Relaxed structures: Ga8P3As3Sb2

Shear strain was applied to Ga8P3As3Sb2 between [001] and [010]. The strain is the decrease of the right angle between them, in hundredths of a radian. Indices refer to the conventional cell of the ordered crystal (Pm). Only the atoms relaxed in the strained cells.

Ga8P3As3Sb2 (Pm), +1.8% shear strain between [001] and [010], relaxed in r2SCAN (VASP):
16
Lattice="-1.2129 -0.011 -6.8779 0.0363 4.0355 0 13.3833 0.1204 -0.0133" pbc="T T T"
Ga 5.687 2.077 -6.845
Ga 12.116 4.132 -6.806
As 4.993 0.059 -5.644
P 11.492 2.114 -5.601
Ga 2.598 4.052 -5.263
Ga 9.155 2.097 -5.178
P 8.591 0.08 -3.914
Sb 1.787 2.036 -3.89
Ga 6.244 0.07 -3.569
Ga 12.589 2.114 -3.482
Sb 5.535 2.089 -2.154
As 12.113 4.134 -2.129
Ga 9.695 4.122 -1.71
Ga 2.971 2.036 -1.607
P 9.202 2.104 -0.43
As 2.39 4.054 -0.367

Ga8P3As3Sb2 (Pm), +1.8% shear strain between [001] and [010], relaxed in PBEsol (VASP):
16
Lattice="-1.2161 -0.0109 -6.8578 0.0362 4.0267 0 13.3465 0.1201 -0.0006" pbc="T T T"
Ga 5.67 2.064 -6.819
Ga 12.074 4.129 -6.77
As 4.975 0.052 -5.624
P 11.452 2.115 -5.575
Ga 9.121 2.093 -5.153
Ga 2.588 4.048 -5.243
P 8.566 0.079 -3.894
Sb 1.776 2.037 -3.875
Ga 6.226 0.062 -3.554
Ga 12.547 2.116 -3.463
Sb 5.516 2.077 -2.14
As 12.081 4.13 -2.111
Ga 9.666 4.11 -1.697
Ga 2.96 2.034 -1.597
As 2.345 0.021 -0.359
P 9.182 2.096 -0.423

Ga8P3As3Sb2 (Pm), +3.6% shear strain between [001] and [010], relaxed in r2SCAN (VASP):
16
Lattice="-1.2129 -0.0219 -6.8779 0.0727 4.0355 -0.0001 13.3833 0.2408 -0.0133" pbc="T T T"
Ga 5.706 2.131 -6.845
Ga 12.153 4.235 -6.805
As 4.994 0.113 -5.644
P 11.509 2.216 -5.601
Ga 2.635 4.07 -5.263
Ga 9.172 2.177 -5.178
P 8.59 0.159 -3.913
Sb 1.805 2.055 -3.89
Ga 6.244 0.132 -3.569
Ga 12.607 2.219 -3.483
Sb 5.552 2.152 -2.153
As 12.15 4.239 -2.129
Ga 9.733 4.203 -1.71
Ga 2.989 2.058 -1.607
P 9.221 2.186 -0.431
As 2.426 4.076 -0.367

Ga8P3As3Sb2 (Pm), +3.6% shear strain between [001] and [010], relaxed in PBEsol (VASP):
16
Lattice="-1.2161 -0.0219 -6.8578 0.0725 4.0267 0 13.3465 0.2402 -0.0006" pbc="T T T"
Ga 5.688 2.115 -6.82
Ga 12.11 4.23 -6.77
As 4.976 0.104 -5.624
P 11.47 2.216 -5.575
Ga 9.139 2.172 -5.153
Ga 2.625 4.07 -5.243
P 8.566 0.158 -3.893
Sb 1.794 2.061 -3.874
Ga 6.226 0.124 -3.554
Ga 12.565 2.216 -3.463
Sb 5.534 2.141 -2.14
As 12.118 4.231 -2.111
Ga 9.703 4.192 -1.697
Ga 2.978 2.057 -1.597
As 2.345 0.045 -0.359
P 9.2 2.179 -0.423

Ga8P3As3Sb2 (Pm), +5.4% shear strain between [001] and [010], relaxed in r2SCAN (VASP):
16
Lattice="-1.2129 -0.0329 -6.8779 0.109 4.0355 -0.0001 13.3833 0.3611 -0.0133" pbc="T T T"
Ga 5.724 2.183 -6.845
Ga 12.188 4.34 -6.806
As 4.993 0.166 -5.644
P 11.527 2.32 -5.601
Ga 2.67 4.091 -5.264
Ga 9.191 2.257 -5.177
P 8.591 0.238 -3.913
Sb 1.823 2.079 -3.889
Ga 6.245 0.19 -3.57
Ga 12.625 2.326 -3.483
Sb 5.572 2.211 -2.154
As 12.186 4.346 -2.129
Ga 9.768 4.284 -1.709
Ga 3.01 2.078 -1.608
P 9.24 2.267 -0.43
As 2.462 4.097 -0.368

Ga8P3As3Sb2 (Pm), +5.4% shear strain between [001] and [010], relaxed in PBEsol (VASP):
16
Lattice="-1.2161 -0.0328 -6.8578 0.1087 4.0267 0 13.3465 0.3603 -0.0006" pbc="T T T"
Ga 5.707 2.174 -6.822
Ga 12.146 4.327 -6.767
As 4.977 0.163 -5.625
P 11.487 2.313 -5.573
Ga 9.157 2.252 -5.152
Ga 2.663 4.092 -5.246
P 8.567 0.239 -3.892
Sb 1.81 2.085 -3.876
Ga 6.227 0.192 -3.555
Ga 12.582 2.313 -3.462
Sb 5.55 2.209 -2.141
As 12.155 4.329 -2.109
Ga 9.74 4.278 -1.696
Ga 2.995 2.069 -1.598
P 9.219 2.264 -0.423
As 2.453 4.085 -0.359
